Computed properties of Sc2VAl (P4/mmm)

This crystal was built from Sc2NbAl (P4/mmm) by replacing Nb by V.

How was it computed?
Structure relaxed by r2SCAN in our DFT code. Also run on that structure: PBEsol+SOC (VASP). Relaxed separately: the hybrid HSE06 (our DFT code) and PBEsol (our DFT code).

Computing times, on virtual CPUs of a shared AMD EPYC server
Method | k-points | One run
r2SCAN (our DFT code) | 9×9×9 | 49 s on 1 CPU
r2SCAN (VASP) | 9×9×9 | not given
PBEsol (our DFT code) | 9×9×9 | 32 s on 1 CPU
PBEsol+SOC (VASP) | 9×9×9 | not given
r2SCAN+rVV10 (our DFT code) | 9×9×9 | 39 s on 1 CPU
HISS (our DFT code) | 7×7×7 | 45 s on 4 CPUs
HSE06 (our DFT code) | 7×7×7 | 46 s on 4 CPUs
PBEsol+DMFT (w2dynamics) | 14×10×10 | not given
One run is the wall time to compute the 4-atom cell from scratch, at fixed geometry with those k-points, plus any analysis of its bands, orbitals and charges, which differs between methods. DMFT's k-points and times are for primitive cells, which can have fewer atoms, and one run covers its bands and all the iterations of its loop.

The cell's proportions changed by 32% as it relaxed. r2SCAN tends to overstate a metal's moments. HSE06 tends to make a metal's bands too wide and its moments too large, so a GGA is often nearer to measurement. The density of states is a broadened average over interpolated bands, and can be 20% or more from the value at the Fermi level itself. Bulk Sc2VAl was computed with parallel spins. At its relaxed geometry under PBEsol, the lower of two antiparallel starts ends within 15 meV per magnetic atom, so the true order is left open.

Where are the atoms?
data_Sc2VAl
_symmetry_space_group_name_H-M 'P4/mmm'
_symmetry_Int_Tables_number 123
_cell_length_a 4.7
_cell_length_b 4.7
_cell_length_c 3.549
_cell_angle_alpha 90
_cell_angle_beta 90
_cell_angle_gamma 90
loop_
_atom_site_label
_atom_site_fract_x
_atom_site_fract_y
_atom_site_fract_z
Al1 0.5 0.5 0
Sc1 0 0.5 0.5
V1 0 0 0

What does the calculation predict?
Property | r2SCAN | HSE06 | PBEsol | PBEsol+SOC
Formation energy (eV/atom) | −0.281 | −0.445 | −0.093 | n/a
Spin moment per atom (μB) | 0.96 | 0.97 | 0.86 | 0.88
Volume per atom (Å³) | 19.59 | 19.63 | 18.83 | n/a
Bulk modulus (GPa) | n/a | n/a | 83 | n/a
Density of states at E_F (states/eV per atom) | 0.42 | 0.28 | 0.74 | 0.74
Shear modulus (GPa) | n/a | n/a | 50 | n/a
Debye temperature from elasticity (K) | n/a | n/a | 455 | n/a
Highest phonon at Γ (cm⁻¹) | n/a | 311 | 315 | n/a

It has no band gap in r2SCAN. It has none in HISS or HSE06 either. Dynamical mean-field theory (PBEsol+DMFT in w2dynamics; U = 4.9 eV and J = 0.64 eV on V d) describes the paramagnet at 600 K. Such results depend on U and J. The paramagnet is a bad metal, in which d electrons of V scatter too strongly to form quasiparticles, so it has no mass enhancement. It has unscreened d moments of up to 3.1 μB.

What is known of its stability?
At 0 K, PBEsol finds no imaginary vibration at the zone centre.